Relaxed structures: AlB2N3

In AlB2N3, every N atom was replaced by P, As or Sb. Each began in the structure of AlB2N3, and the atoms and the lattice relaxed within its symmetry.

AlB2P3 (Fmm2), unstable to distortion according to a learned potential, relaxed in rev-vdW-DF2 (Quantum ESPRESSO) (doubtful):
{"group": "Fmm2", "cell": {"a": 3.397, "b": 7.445, "c": 18.239}, "sites": [["Al", "4a", 0, 0, 0.3357], ["B", "4a", 0, 0, 0.0083], ["B", "4a", 0, 0, 0.6584], ["P", "4a", 0, 0, 0.1103], ["P", "4a", 0, 0, 0.4602], ["P", "4a", 0, 0, 0.7604]]}

AlB2As3 (Fmm2), unstable to distortion according to a learned potential, relaxed in rev-vdW-DF2 (Quantum ESPRESSO) (doubtful):
{"group": "Fmm2", "cell": {"a": 3.577, "b": 7.686, "c": 19.091}, "sites": [["Al", "4a", 0, 0, 0.3354], ["As", "4a", 0, 0, 0.1105], ["As", "4a", 0, 0, 0.4589], ["As", "4a", 0, 0, 0.7618], ["B", "4a", 0, 0, 0.0076], ["B", "4a", 0, 0, 0.6591]]}

AlB2Sb3 (Fmm2), unstable to distortion according to a learned potential, relaxed in rev-vdW-DF2 (Quantum ESPRESSO) (doubtful):
{"group": "Fmm2", "cell": {"a": 3.924, "b": 7.441, "c": 20.846}, "sites": [["Al", "4a", 0, 0, 0.3361], ["B", "4a", 0, 0, 0.0071], ["B", "4a", 0, 0, 0.6592], ["Sb", "4a", 0, 0, 0.1104], ["Sb", "4a", 0, 0, 0.4587], ["Sb", "4a", 0, 0, 0.762]]}
